Crystal record: Cu2CdTiS2Se2 (C2)

This crystal was derived from Cu2CdGeS2Se2 (C2) by replacing Ge by Ti.

Method
Structure relaxed by r2SCAN in our DFT code. Also run on that structure: the hybrid HSE06 (VASP). Relaxed separately: PBEsol (our DFT code) and the hybrid HISS+SOC (our DFT code).

Computing times, on virtual CPUs of a shared AMD EPYC server
Method | k-points | One run
r2SCAN (our DFT code) | 7×7×7 | 3.7 min on 1 CPU
PBEsol (our DFT code) | 7×7×7 | 2.2 min on 1 CPU
MS-PBEl (VASP) | 7×7×7 | not given
r2SCAN+rVV10+SOC (our DFT code) | 7×7×7 | 86 s on 8 CPUs
HSE06 (VASP) | 4×4×4 | not given
HISS+SOC (our DFT code) | 7×7×7 | 8.1 min on 16 CPUs
One run is the wall time to compute the 8-atom cell from scratch, at fixed geometry with those k-points, plus any analysis of its bands, orbitals and charges, which differs between methods.

The formation energy's elemental references include the S8 molecule. HISS is a doubly range-separated hybrid on PBE, with exact exchange only at middle range.

Structure
{"space_group": "C2 (No. 5)", "abc_angstrom": [12.204, 5.628, 5.639], "angles": [90, 116.75, 90], "sites": [["S", "4c", 0.1331, 0.2365, 0.4031], ["Cu", "4c", 0.2498, 0.0014, 0.2754], ["Ti", "2b", 0, 0.0164, 0.5], ["Se", "4c", 0.3646, 0.2734, 0.132], ["Cd", "2a", 0, 0.4885, 0]]}

Ti has 2 S at 2.30 and 2 Se at 2.41 Å; Cd has 2 S at 2.55 and 2 Se at 2.64 Å; Cu has 2 S at 2.28 and 2 Se at 2.45 Å.

Properties
Property | r2SCAN | HSE06 | PBEsol | HISS+SOC
Band gap (eV) | 0.77 | 1.57 | 0.56 | 1.98
Formation energy (eV/atom) | −0.790 | n/a | −0.628 | n/a
Volume per atom (Å³) | 21.62 | n/a | 21.01 | 21.79
Harmonic-mean electron mass (m_e) | 0.867 | n/a | n/a | 0.853
Harmonic-mean hole mass (m_e) | n/a | n/a | n/a | 0.80
Highest TO phonon at Γ (cm⁻¹) | 403 | n/a | 405 | n/a

In r2SCAN the gap is indirect; the valence edge is mainly Cu d and Se p; the conduction edge is mainly Ti d.

Stability
At 0 K, r2SCAN finds no imaginary vibration at the zone centre.